Relaxed structures: CuI

A uniaxial stress strained CuI along [0001]. Positive strain is tensile. The atoms and the rest of the lattice relaxed, so that the only stress is the imposed one.

CuI (P63mc), relaxed in WC (GPAW):
{"group": "P6_3mc", "cell": {"a": 4.214, "c": 6.94}, "sites": [["Cu", "2b", "1/3", "2/3", 0.3737], ["I", "2b", "1/3", "2/3", 0.0013]]}

CuI (P63mc), -0.8% uniaxial strain along [0001], relaxed in PBE (VASP):
{"group": "P6_3mc", "cell": {"a": 4.297, "c": 7.002}, "sites": [["Cu", "2b", "1/3", "2/3", 0.375], ["I", "2b", "1/3", "2/3", 0]]}

CuI (P63mc), -0.8% uniaxial strain along [0001], relaxed in WC (GPAW):
{"group": "P6_3mc", "cell": {"a": 4.224, "c": 6.884}, "sites": [["Cu", "2b", "1/3", "2/3", 0.375], ["I", "2b", "1/3", "2/3", 0]]}

CuI (P63mc), -0.8% uniaxial strain along [0001], relaxed in LDA (SIESTA):
{"group": "P6_3mc", "cell": {"a": 4.201, "c": 6.837}, "sites": [["Cu", "2b", "1/3", "2/3", 0.3752], ["I", "2b", "1/3", "2/3", 0.9998]]}

CuI (P63mc), +0.8% uniaxial strain along [0001], relaxed in PBE (VASP):
{"group": "P6_3mc", "cell": {"a": 4.279, "c": 7.115}, "sites": [["Cu", "2b", "1/3", "2/3", 0.3729], ["I", "2b", "1/3", "2/3", 0.0021]]}

CuI (P63mc), +0.8% uniaxial strain along [0001], relaxed in WC (GPAW):
{"group": "P6_3mc", "cell": {"a": 4.204, "c": 6.995}, "sites": [["Cu", "2b", "1/3", "2/3", 0.3726], ["I", "2b", "1/3", "2/3", 0.0024]]}

CuI (P63mc), +0.8% uniaxial strain along [0001], relaxed in LDA (SIESTA):
{"group": "P6_3mc", "cell": {"a": 4.18, "c": 6.947}, "sites": [["Cu", "2b", "1/3", "2/3", 0.3727], ["I", "2b", "1/3", "2/3", 0.0023]]}

CuI (P63mc), +1.6% uniaxial strain along [0001], relaxed in PBE (VASP):
{"group": "P6_3mc", "cell": {"a": 4.271, "c": 7.171}, "sites": [["Cu", "2b", "1/3", "2/3", 0.372], ["I", "2b", "1/3", "2/3", 0.003]]}

CuI (P63mc), +1.6% uniaxial strain along [0001], relaxed in WC (GPAW):
{"group": "P6_3mc", "cell": {"a": 4.194, "c": 7.051}, "sites": [["Cu", "2b", "1/3", "2/3", 0.3715], ["I", "2b", "1/3", "2/3", 0.0035]]}

CuI (P63mc), +1.6% uniaxial strain along [0001], relaxed in LDA (SIESTA):
{"group": "P6_3mc", "cell": {"a": 4.169, "c": 7.002}, "sites": [["Cu", "2b", "1/3", "2/3", 0.3716], ["I", "2b", "1/3", "2/3", 0.0034]]}

CuI (P63mc), +1.6% uniaxial strain along [0001], other dimensions held, relaxed in PBE (VASP):
{"group": "P6_3mc", "cell": {"a": 4.288, "c": 7.171}, "sites": [["Cu", "2b", "1/3", "2/3", 0.3725], ["I", "2b", "1/3", "2/3", 0.0025]]}

CuI (P63mc), +1.6% uniaxial strain along [0001], other dimensions held, relaxed in WC (GPAW):
{"group": "P6_3mc", "cell": {"a": 4.214, "c": 7.051}, "sites": [["Cu", "2b", "1/3", "2/3", 0.3721], ["I", "2b", "1/3", "2/3", 0.0029]]}

CuI (P63mc), +1.6% uniaxial strain along [0001], other dimensions held, relaxed in LDA (SIESTA):
{"group": "P6_3mc", "cell": {"a": 4.191, "c": 7.002}, "sites": [["Cu", "2b", "1/3", "2/3", 0.3722], ["I", "2b", "1/3", "2/3", 0.0028]]}
